Crystal record: NbIrRhPt (Pmmm)

The starting structure is a calculated one from the Alexandria database (agm005213967).

The DFT code relaxed the cell in PBEsol, with the DFT code's soft PAW datasets, plane waves to 420 eV, Gaussian smearing of 0.1 eV. A copy was also relaxed with the hybrid HSE06.

Computing times, on virtual CPUs of a shared Intel Xeon server
Method | k-points | One run
PBEsol | 11×10×10 | 47 s on 1 CPU
r2SCAN | 11×10×10 | 2 min on 1 CPU
HSE03 | 9×8×8 | 41 s on 4 CPUs
HSE06 | 9×8×8 | 46 s on 4 CPUs
One run is the wall time to compute the 4-atom cell from scratch, at fixed geometry with those k-points, plus any analysis of its bands, orbitals and charges, which differs between methods.

The plasma energy is the unscreened one, from the bands' slopes on the Fermi surface, which was sampled on a fine grid of its own, and not on the k-mesh. It is not the plasmon's energy, which is shifted by transitions between bands. Among metals that have been measured, Drude fits to optical data mostly come within 10% of such values for simple and noble metals. They are up to about 40% lower for transition metals and their compounds, and lower still for strongly correlated ones. The mean over directions is a root mean square. Spin-orbit coupling can matter with Ir and Pt: in tests on metals with 5d elements, it lowered the plasma energy by 5% typically and 17% at most. The resistivity is only the part that phonons cause in a perfect, ordered crystal, by the Boltzmann equation with harmonic phonons and no thermal expansion. In tests, half of 74 compounds measured 1.1 to 2 times r2SCAN's value, or 1.2 to 2.1 times PBEsol's, in part from their defects. A quarter measured more, carbides often several times as much, and a few about a third less than was computed. Spin-orbit coupling is left out, and can matter with Ir or Pt: in tests with Ta, W, Re, Ir and Pt, leaving it out put the resistivity 4 to 36% low. The mean over directions is the inverse of the mean conductivity, and is near a polycrystal's value. HSE06 tends to make a metal's bands too wide and its moments too large, so a GGA is often nearer to measurement.

data_NbIrRhPt
_symmetry_space_group_name_H-M 'Pmmm'
_symmetry_Int_Tables_number 47
_cell_length_a 3.825
_cell_length_b 3.912
_cell_length_c 3.933
_cell_angle_alpha 90
_cell_angle_beta 90
_cell_angle_gamma 90
loop_
_atom_site_label
_atom_site_fract_x
_atom_site_fract_y
_atom_site_fract_z
Nb1 0 0 0
Rh1 0.5 0 0.5
Ir1 0.5 0.5 0
Pt1 0 0.5 0.5

Property | Method and value
Formation energy (eV/atom) | PBEsol gives −0.610, HSE06 gives −0.745
Volume per atom (Å³) | PBEsol gives 14.71, HSE06 gives 14.72
Resistivity from phonons at 300 K (mean over directions), in μΩ cm | PBEsol gives 15.5
Drude plasma energy (mean over directions), in eV | PBEsol gives 4.96

It has no band gap in PBEsol, and the states at the Fermi level are mainly Rh d, Ir d and Pt d. It has none in HSE03 or HSE06 either.

At 0 K, PBEsol finds no imaginary vibration in a supercell of 144 atoms.